Relaxed structures: HfS3

A uniaxial stress strained HfS3 along [100]. Positive strain is tensile. The atoms and the rest of the lattice relaxed, so that the only stress is the imposed one.

HfS3 (P21/m), relaxed in HSE06+D3 (VASP):
{"group": "P2_1/m", "cell": {"a": 5.078, "b": 3.577, "c": 9.126, "beta": 96.86}, "sites": [["Hf", "2e", 0.2176, 0.75, 0.3485], ["S", "2e", 0.0225, 0.75, 0.8209], ["S", "2e", 0.2613, 0.25, 0.5521], ["S", "2e", 0.382, 0.25, 0.1777]]}

HfS3 (P21/m), relaxed in rev-vdW-DF2 (VASP):
{"group": "P2_1/m", "cell": {"a": 5.085, "b": 3.585, "c": 8.949, "beta": 97.25}, "sites": [["Hf", "2e", 0.2156, 0.75, 0.3445], ["S", "2e", 0.0319, 0.75, 0.8287], ["S", "2e", 0.2623, 0.25, 0.5543], ["S", "2e", 0.3802, 0.25, 0.168]]}

HfS3 (P21/m), relaxed in LDA (SIESTA):
{"group": "P2_1/m", "cell": {"a": 4.975, "b": 3.525, "c": 8.671, "beta": 97.43}, "sites": [["Hf", "2e", 0.2144, 0.75, 0.341], ["S", "2e", 0.0406, 0.75, 0.8331], ["S", "2e", 0.2629, 0.25, 0.5561], ["S", "2e", 0.3821, 0.25, 0.1617]]}

HfS3 (P21/m), -3% uniaxial strain along [100], relaxed in HSE06+D3 (VASP):
{"group": "P2_1/m", "cell": {"a": 4.926, "b": 3.592, "c": 9.161, "beta": 96.61}, "sites": [["Hf", "2e", 0.2171, 0.75, 0.3463], ["S", "2e", 0.0285, 0.75, 0.8218], ["S", "2e", 0.2607, 0.25, 0.5495], ["S", "2e", 0.388, 0.25, 0.1769]]}

HfS3 (P21/m), -3% uniaxial strain along [100], relaxed in rev-vdW-DF2 (VASP):
{"group": "P2_1/m", "cell": {"a": 4.932, "b": 3.599, "c": 8.989, "beta": 97.04}, "sites": [["Hf", "2e", 0.2148, 0.75, 0.3421], ["S", "2e", 0.0396, 0.75, 0.8292], ["S", "2e", 0.2617, 0.25, 0.5514], ["S", "2e", 0.385, 0.25, 0.1666]]}

HfS3 (P21/m), -3% uniaxial strain along [100], relaxed in r2SCAN+D3(BJ) (VASP):
{"group": "P2_1/m", "cell": {"a": 4.935, "b": 3.599, "c": 8.989, "beta": 97.2}, "sites": [["Hf", "2e", 0.2142, 0.75, 0.3429], ["S", "2e", 0.0366, 0.75, 0.8285], ["S", "2e", 0.2617, 0.25, 0.5507], ["S", "2e", 0.3815, 0.25, 0.1686]]}

HfS3 (P21/m), -3% uniaxial strain along [100], relaxed in LDA (SIESTA):
{"group": "P2_1/m", "cell": {"a": 4.825, "b": 3.542, "c": 8.702, "beta": 97.23}, "sites": [["Hf", "2e", 0.2134, 0.75, 0.338], ["S", "2e", 0.0514, 0.75, 0.8321], ["S", "2e", 0.2623, 0.25, 0.5527], ["S", "2e", 0.3841, 0.25, 0.1579]]}

HfS3 (P21/m), -1.5% uniaxial strain along [100], relaxed in HSE06+D3 (VASP):
{"group": "P2_1/m", "cell": {"a": 5.002, "b": 3.584, "c": 9.142, "beta": 96.78}, "sites": [["Hf", "2e", 0.2171, 0.75, 0.3474], ["S", "2e", 0.0259, 0.75, 0.8215], ["S", "2e", 0.2611, 0.25, 0.5509], ["S", "2e", 0.3845, 0.25, 0.1772]]}

HfS3 (P21/m), -1.5% uniaxial strain along [100], relaxed in rev-vdW-DF2 (VASP):
{"group": "P2_1/m", "cell": {"a": 5.008, "b": 3.592, "c": 8.97, "beta": 97.16}, "sites": [["Hf", "2e", 0.2152, 0.75, 0.3433], ["S", "2e", 0.0357, 0.75, 0.829], ["S", "2e", 0.262, 0.25, 0.5528], ["S", "2e", 0.3827, 0.25, 0.1675]]}

HfS3 (P21/m), -1.5% uniaxial strain along [100], relaxed in r2SCAN+D3(BJ) (VASP):
{"group": "P2_1/m", "cell": {"a": 5.011, "b": 3.591, "c": 8.97, "beta": 97.26}, "sites": [["Hf", "2e", 0.2149, 0.75, 0.3441], ["S", "2e", 0.0325, 0.75, 0.8281], ["S", "2e", 0.2619, 0.25, 0.5521], ["S", "2e", 0.3793, 0.25, 0.1691]]}

HfS3 (P21/m), -1.5% uniaxial strain along [100], relaxed in LDA (SIESTA):
{"group": "P2_1/m", "cell": {"a": 4.9, "b": 3.533, "c": 8.692, "beta": 97.4}, "sites": [["Hf", "2e", 0.2136, 0.75, 0.3396], ["S", "2e", 0.0459, 0.75, 0.833], ["S", "2e", 0.2627, 0.25, 0.5544], ["S", "2e", 0.3832, 0.25, 0.1605]]}

HfS3 (P21/m), +1.5% uniaxial strain along [100], relaxed in HSE06+D3 (VASP):
{"group": "P2_1/m", "cell": {"a": 5.155, "b": 3.571, "c": 9.103, "beta": 96.84}, "sites": [["Hf", "2e", 0.2186, 0.75, 0.3496], ["S", "2e", 0.018, 0.75, 0.8205], ["S", "2e", 0.2613, 0.25, 0.5533], ["S", "2e", 0.3807, 0.25, 0.1781]]}

HfS3 (P21/m), +1.5% uniaxial strain along [100], relaxed in rev-vdW-DF2 (VASP):
{"group": "P2_1/m", "cell": {"a": 5.161, "b": 3.579, "c": 8.926, "beta": 97.31}, "sites": [["Hf", "2e", 0.2163, 0.75, 0.3456], ["S", "2e", 0.028, 0.75, 0.8283], ["S", "2e", 0.2625, 0.25, 0.5556], ["S", "2e", 0.3781, 0.25, 0.1684]]}

HfS3 (P21/m), +1.5% uniaxial strain along [100], relaxed in r2SCAN+D3(BJ) (VASP):
{"group": "P2_1/m", "cell": {"a": 5.164, "b": 3.578, "c": 8.928, "beta": 97.4}, "sites": [["Hf", "2e", 0.2161, 0.75, 0.3462], ["S", "2e", 0.0252, 0.75, 0.8272], ["S", "2e", 0.2624, 0.25, 0.5545], ["S", "2e", 0.3747, 0.25, 0.1698]]}

HfS3 (P21/m), +1.5% uniaxial strain along [100], relaxed in LDA (SIESTA):
{"group": "P2_1/m", "cell": {"a": 5.049, "b": 3.519, "c": 8.649, "beta": 97.5}, "sites": [["Hf", "2e", 0.2151, 0.75, 0.3423], ["S", "2e", 0.0363, 0.75, 0.8329], ["S", "2e", 0.2632, 0.25, 0.5576], ["S", "2e", 0.3801, 0.25, 0.1625]]}

HfS3 (P21/m), +3% uniaxial strain along [100], relaxed in HSE06+D3 (VASP):
{"group": "P2_1/m", "cell": {"a": 5.231, "b": 3.565, "c": 9.083, "beta": 96.94}, "sites": [["Hf", "2e", 0.2189, 0.75, 0.3505], ["S", "2e", 0.0148, 0.75, 0.82], ["S", "2e", 0.2616, 0.25, 0.5544], ["S", "2e", 0.3781, 0.25, 0.1784]]}

HfS3 (P21/m), +3% uniaxial strain along [100], relaxed in rev-vdW-DF2 (VASP):
{"group": "P2_1/m", "cell": {"a": 5.237, "b": 3.573, "c": 8.902, "beta": 97.41}, "sites": [["Hf", "2e", 0.2168, 0.75, 0.3466], ["S", "2e", 0.0246, 0.75, 0.8279], ["S", "2e", 0.2628, 0.25, 0.5569], ["S", "2e", 0.3756, 0.25, 0.1687]]}

HfS3 (P21/m), +3% uniaxial strain along [100], relaxed in r2SCAN+D3(BJ) (VASP):
{"group": "P2_1/m", "cell": {"a": 5.24, "b": 3.572, "c": 8.905, "beta": 97.48}, "sites": [["Hf", "2e", 0.2167, 0.75, 0.3471], ["S", "2e", 0.0218, 0.75, 0.8267], ["S", "2e", 0.2626, 0.25, 0.5557], ["S", "2e", 0.3725, 0.25, 0.17]]}

HfS3 (P21/m), +3% uniaxial strain along [100], relaxed in LDA (SIESTA):
{"group": "P2_1/m", "cell": {"a": 5.124, "b": 3.513, "c": 8.623, "beta": 97.53}, "sites": [["Hf", "2e", 0.2159, 0.75, 0.3434], ["S", "2e", 0.0319, 0.75, 0.8326], ["S", "2e", 0.2634, 0.25, 0.5591], ["S", "2e", 0.3784, 0.25, 0.1629]]}

HfS3 (P21/m), +3% uniaxial strain along [100], other dimensions held, relaxed in HSE06+D3 (VASP):
{"group": "P2_1/m", "cell": {"a": 5.231, "b": 3.577, "c": 9.127, "beta": 96.96}, "sites": [["Hf", "2e", 0.2189, 0.75, 0.3512], ["S", "2e", 0.0148, 0.75, 0.8184], ["S", "2e", 0.2615, 0.25, 0.5538], ["S", "2e", 0.3781, 0.25, 0.1801]]}

HfS3 (P21/m), +3% uniaxial strain along [100], other dimensions held, relaxed in rev-vdW-DF2 (VASP):
{"group": "P2_1/m", "cell": {"a": 5.237, "b": 3.585, "c": 8.953, "beta": 97.46}, "sites": [["Hf", "2e", 0.2165, 0.75, 0.3473], ["S", "2e", 0.0247, 0.75, 0.8265], ["S", "2e", 0.2627, 0.25, 0.5562], ["S", "2e", 0.3756, 0.25, 0.1708]]}

HfS3 (P21/m), +3% uniaxial strain along [100], other dimensions held, relaxed in r2SCAN+D3(BJ) (VASP):
{"group": "P2_1/m", "cell": {"a": 5.24, "b": 3.584, "c": 8.955, "beta": 97.54}, "sites": [["Hf", "2e", 0.2164, 0.75, 0.3478], ["S", "2e", 0.022, 0.75, 0.8254], ["S", "2e", 0.2626, 0.25, 0.555], ["S", "2e", 0.3724, 0.25, 0.1721]]}

HfS3 (P21/m), +3% uniaxial strain along [100], other dimensions held, relaxed in LDA (SIESTA):
{"group": "P2_1/m", "cell": {"a": 5.124, "b": 3.525, "c": 8.677, "beta": 97.66}, "sites": [["Hf", "2e", 0.2153, 0.75, 0.344], ["S", "2e", 0.0324, 0.75, 0.8314], ["S", "2e", 0.2633, 0.25, 0.5583], ["S", "2e", 0.3782, 0.25, 0.1654]]}
